Relaxed structures: WMo3S6Se2

One point defect at a time was put into WMo3S6Se2: S vacancy (site 2 of 6); Mo vacancy (site 1 of 3). The perfect cell has 24 atoms. Its lattice was held, and the atoms relaxed.

WMo3S6Se2 (Cm), relaxed in PBE+D3(BJ) (GPAW):
{"group": "Cm", "cell": {"a": 25.147, "b": 3.18, "c": 5.505, "beta": 102.53}, "sites": [["Mo", "2a", 0.1262, 0, 0.7957], ["Mo", "2a", 0.1264, 0.5, 0.2902], ["Mo", "2a", 0.3761, 0, 0.7106], ["S", "2a", 0.0628, 0.5, 0.8968], ["S", "2a", 0.1888, 0, 0.5225], ["S", "2a", 0.19, 0.5, 0.0217], ["S", "2a", 0.3126, 0, 0.9799], ["S", "2a", 0.439, 0.5, 0.605], ["S", "2a", 0.44, 0, 0.1057], ["Se", "2a", 0.0563, 0, 0.3904], ["Se", "2a", 0.3058, 0.5, 0.4734], ["W", "2a", 0.3763, 0.5, 0.208]]}

WMo3S6Se2 (started in Cm), relaxed in vdW-DF-C09 (SIESTA):
24
Lattice="-1.1229 -3.1903 5.4042 1.1229 -3.1903 -5.4042 11.5781 1.5952 5.1955" pbc="T T T"
Mo 3.818 -3.189 -2.989
Se 1.738 -3.189 -1.523
S 4.952 -3.189 -0.862
Mo 3.254 -4.784 -0.251
Mo 3.254 -1.594 -0.251
Se 7.608 -1.597 0.614
S 1.346 -4.784 1.212
S 1.346 -1.594 1.212
S 10.839 -1.597 1.289
S 4.422 -4.784 1.859
S 4.422 -1.594 1.859
Mo 2.695 -3.189 2.415
W 8.948 -1.596 2.787
S 7.226 -3.192 3.356
S 7.226 -0.001 3.356
Se 0.615 -3.189 3.881
S 10.302 -3.191 4
S 10.302 -0.001 4
S 3.829 -3.189 4.542
Mo 8.385 -3.192 5.469
Mo 8.385 -0.001 5.469
Se 6.485 -1.597 6.019
S 9.716 -1.597 6.693
W 7.825 -1.596 8.191

A neutral S vacancy (site 2 of 6) in WMo3S6Se2 (Cm), 24-atom cell, relaxed in r2SCAN+D3(BJ) (VASP):
23
Lattice="-1.1269 -3.2009 5.4257 1.1269 -3.2009 -5.4257 11.7272 1.6005 5.2386" pbc="T T T"
Mo 3.851 -3.201 -3.02
Se 1.801 -3.201 -1.55
S 4.961 -3.201 -0.89
Mo 3.279 -4.801 -0.277
Mo 3.279 -1.601 -0.277
Se 7.765 -1.6 0.676
S 1.397 -4.803 1.204
S 1.397 -1.6 1.204
S 4.428 -4.8 1.837
S 4.428 -1.602 1.837
Mo 2.721 -3.201 2.406
W 9.054 -1.6 2.808
S 7.367 -3.175 3.439
S 7.367 -0.026 3.439
Se 0.674 -3.201 3.884
S 10.386 -3.205 4.034
S 10.386 0.004 4.034
S 3.832 -3.201 4.536
Mo 8.495 -3.232 5.557
Mo 8.494 0.031 5.557
Se 6.656 -1.6 6.072
S 9.8 -1.6 6.774
W 7.935 -1.6 8.261

A neutral S vacancy (site 2 of 6) in WMo3S6Se2 (Cm), 24-atom cell, relaxed in PBE+D3(BJ) (GPAW):
23
Lattice="-1.1191 -3.18 5.3896 1.1191 -3.18 -5.3896 11.4631 1.59 5.1659" pbc="T T T"
Mo 3.783 -3.18 -3.009
Se 1.721 -3.18 -1.556
S 4.908 -3.18 -0.889
Mo 3.216 -4.769 -0.284
Mo 3.216 -1.591 -0.284
Se 7.544 -1.59 0.634
S 1.321 -4.771 1.182
S 1.321 -1.589 1.182
S 4.378 -4.768 1.821
S 4.377 -1.592 1.822
Mo 2.66 -3.18 2.382
W 8.857 -1.59 2.758
S 7.155 -3.154 3.386
S 7.155 -0.026 3.386
Se 0.602 -3.18 3.844
S 10.201 -3.184 3.988
S 10.2 0.004 3.988
S 3.787 -3.18 4.501
Mo 8.301 -3.214 5.494
Mo 8.301 0.034 5.494
Se 6.449 -1.59 5.995
S 9.621 -1.59 6.702
W 7.745 -1.59 8.179

A neutral S vacancy (site 2 of 6) in WMo3S6Se2 (Cm), 24-atom cell, relaxed in vdW-DF-C09 (SIESTA):
23
Lattice="-1.1229 -3.1903 5.4042 1.1229 -3.1903 -5.4042 11.5781 1.5952 5.1955" pbc="T T T"
Mo 3.818 -3.189 -3.018
Se 1.732 -3.189 -1.562
S 4.95 -3.189 -0.89
Mo 3.249 -4.783 -0.282
Mo 3.249 -1.595 -0.281
Se 7.603 -1.597 0.645
S 1.346 -4.785 1.185
S 1.345 -1.593 1.185
S 4.421 -4.783 1.829
S 4.42 -1.595 1.83
Mo 2.692 -3.189 2.388
W 8.947 -1.597 2.78
S 7.238 -3.165 3.409
S 7.238 -0.029 3.409
Se 0.61 -3.189 3.853
S 10.295 -3.197 4.018
S 10.295 0.003 4.018
S 3.825 -3.189 4.516
Mo 8.386 -3.231 5.524
Mo 8.386 0.037 5.524
Se 6.514 -1.597 6.021
S 9.709 -1.597 6.733
W 7.829 -1.597 8.219

A neutral Mo vacancy (site 1 of 3) in WMo3S6Se2 (Cm), 24-atom cell, relaxed in r2SCAN+D3(BJ) (VASP):
23
Lattice="-1.1269 -3.2009 5.4257 1.1269 -3.2009 -5.4257 11.7272 1.6005 5.2386" pbc="T T T"
Mo 3.913 -3.305 -2.984
Se 1.731 -3.582 -1.667
S 4.757 -3.093 -0.731
Mo 3.38 -4.799 -0.161
Se 7.708 -1.602 0.642
S 1.756 -1.6 0.965
S 10.881 -1.597 1.304
S 1.467 -4.8 1.354
S 4.442 -4.799 2.008
S 4.573 -1.599 2.184
Mo 2.784 -3.097 2.442
W 9.009 -1.598 2.808
S 7.313 -3.201 3.39
S 7.317 0.005 3.389
Se 0.609 -2.833 3.767
S 10.328 -3.199 4.027
S 10.351 0.003 4.013
S 3.663 -3.275 4.693
Mo 8.439 -3.199 5.509
Mo 8.45 0.003 5.503
Se 6.575 -1.594 6.063
S 9.754 -1.598 6.727
W 7.884 -1.599 8.231

A neutral Mo vacancy (site 1 of 3) in WMo3S6Se2 (Cm), 24-atom cell, relaxed in PBE+D3(BJ) (GPAW):
23
Lattice="-1.1191 -3.18 5.3896 1.1191 -3.18 -5.3896 11.4631 1.59 5.1659" pbc="T T T"
Mo 3.836 -3.267 -2.971
Se 1.664 -3.522 -1.656
S 4.7 -3.053 -0.722
Mo 3.305 -4.767 -0.164
Se 7.493 -1.593 0.6
S 1.675 -1.588 0.936
S 1.382 -4.767 1.315
S 10.699 -1.587 1.267
S 4.391 -4.768 1.99
S 4.507 -1.588 2.158
Mo 2.717 -3.09 2.418
W 8.813 -1.588 2.759
S 7.102 -3.18 3.335
S 7.107 0.004 3.334
Se 0.547 -2.84 3.737
S 10.141 -3.179 3.981
S 10.17 0.003 3.962
S 3.594 -3.288 4.666
Mo 8.246 -3.178 5.445
Mo 8.26 0.003 5.437
Se 6.365 -1.583 5.982
S 9.579 -1.589 6.654
W 7.695 -1.588 8.144

A neutral Mo vacancy (site 1 of 3) in WMo3S6Se2 (Cm), 24-atom cell, relaxed in vdW-DF-C09 (SIESTA):
23
Lattice="-1.1229 -3.1903 5.4042 1.1229 -3.1903 -5.4042 11.5781 1.5952 5.1955" pbc="T T T"
Mo 3.866 -3.277 -2.974
Se 1.686 -3.486 -1.648
S 4.75 -3.072 -0.72
Mo 3.334 -4.783 -0.164
Se 7.559 -1.596 0.607
S 1.709 -1.594 0.946
S 1.406 -4.784 1.311
S 10.792 -1.591 1.28
S 4.429 -4.784 1.994
S 4.554 -1.593 2.197
Mo 2.743 -3.101 2.43
W 8.9 -1.592 2.78
S 7.181 -3.191 3.351
S 7.185 0.006 3.35
Se 0.565 -2.894 3.757
S 10.237 -3.188 4.004
S 10.264 0.004 3.987
S 3.634 -3.298 4.683
Mo 8.329 -3.187 5.467
Mo 8.342 0.004 5.46
Se 6.425 -1.588 6.002
S 9.669 -1.593 6.681
W 7.778 -1.593 8.178
